Crystal record: Ti2Ta3C3Sn2 (P3m1)

This crystal was modelled from Ge2Si3C3Sn2 (P3m1; itself made from SiC by substitution) by replacing Ge by Pb, then replacing Pb by Ti, then replacing Si by Ta.

Method
VASP relaxed the cell in PBEsol, with PBE PAW potentials (C, Ti_sv, Sn_d, Ta_pv), a 520 eV cutoff, Gaussian smearing of 0.1 eV. A copy was also relaxed with the machine-learned potential PET-OMat-S.

Computing times, on virtual CPUs of a shared server
Method | k-points | One run
PBEsol (VASP) | 11×11×2 | 4.1 min on 8 CPUs
PET-OMat-S | n/a | under 1 s on 1 CPU
One run is the wall time to compute the 10-atom cell from scratch, at fixed geometry with those k-points, plus any analysis of its bands, orbitals and charges, which differs between methods.

A machine-learned potential finds that this structure, once disturbed, distorts and gains at least 311 meV per atom. The density of states is a broadened average over interpolated bands, and can be 20% or more from the value at the Fermi level itself. The formation energy's elemental references include diamond-cubic C. The spins were started parallel, and another order may lie lower.

Structure
The crystal is trigonal (P3m1). Its primitive cell in extended XYZ format, in Å:
10
Lattice="3.2549 0 0 -1.6274 2.8188 0 0 0 18.8071" pbc="T T T"
C 0 1.879 18.246
C 1.627 0.94 2.295
C 0 1.879 10.14
Ta 0 1.879 16.201
Ta 1.627 0.94 0.214
Ta 0 0 3.109
Ti 0 0 5.877
Ti 1.627 0.94 14.044
Sn 0 1.879 8.044
Sn 1.627 0.94 11.165

Stability
At 0 K, PET-OMat-S finds it unstable, with imaginary vibration at the zone centre (down to 48i cm⁻¹). In PBEsol it is unstable against its elements.

Properties
Method | Formation energy (eV/atom) | Spin moment per atom (μB) | Volume per atom (Å³) | Density of states at E_F (states/eV per atom)
PBEsol | 0.469 | 0.09 | 17.26 | 0.78
PET-OMat-S | 0.431 | n/a | 17.94 | n/a

It has no band gap in PBEsol, and the states at the Fermi level are mainly Ti d and Ta d.